Tetragonal Ti4NiGe3 from first principles

The starting structure is a calculated one from the Alexandria database (agm006094675).

Method
The geometry is from PBEsol (420 eV cutoff) under symmetry constraints. Single-point runs followed with the hybrid HSE06. Values from the machine-learned potential PET-OMat-S and r2SCAN follow a separate relaxation.

Computing times, on virtual CPUs of a shared AMD EPYC server
Method | k-points | One run
PBEsol | 7×7×7 | 69 s on 6 CPUs
r2SCAN | 7×7×7 | 1.9 min on 2 CPUs
HSE06 | 7×7×7 | 6.8 min on 16 CPUs
HISS | 7×7×7 | 6.8 min on 16 CPUs
PET-OMat-S | n/a | under 1 s on 1 CPU
One run is the wall time to compute the 16-atom cell from scratch, at fixed geometry with those k-points, plus any analysis of its bands, orbitals and charges, which differs between methods.

HSE06 tends to make a metal's bands too wide and its moments too large, so a GGA is often nearer to measurement. The density of states is a broadened average over interpolated bands, and can be 20% or more from the value at the Fermi level itself. The spins were started parallel, and another order may lie lower.

Properties
Property | Method and value
Formation energy (eV/atom) | PBEsol gives −0.679, PET-OMat-S gives −0.630
Spin moment per atom (μB) | PBEsol gives 0.03, HSE06 gives 0.46, r2SCAN gives 0.41
Volume per atom (Å³) | PBEsol gives 14.66, PET-OMat-S gives 15.16
Bulk modulus (GPa) | PBEsol gives 152, PET-OMat-S gives 139
Density of states within 0.4 eV of E_F (states/eV per atom) | PBEsol gives 0.97, HSE06 gives 0.43, r2SCAN gives 0.71
Shear modulus (GPa) | PBEsol gives 63, PET-OMat-S gives 72
Debye temperature from elasticity (K) | PBEsol gives 419, PET-OMat-S gives 449
Highest phonon at Γ (cm⁻¹) | PBEsol gives 346, PET-OMat-S gives 340

It has no band gap in PBEsol, and the states at the Fermi level are mainly Ti d. It has none in HSE06 or HISS either.

Stability
At 0 K, PBEsol finds no imaginary vibration at the zone centre.

Structure
The crystal is tetragonal, I4/mcm (No. 140), with a = 9.740 Å, c = 4.943 Å. Its sites are Ti 16k (0.083, 0.220, 0); Ni 4b (0, 1/2, 1/4); Ge 4a (0, 0, 1/4), 8h (0.348, 0.152, 0).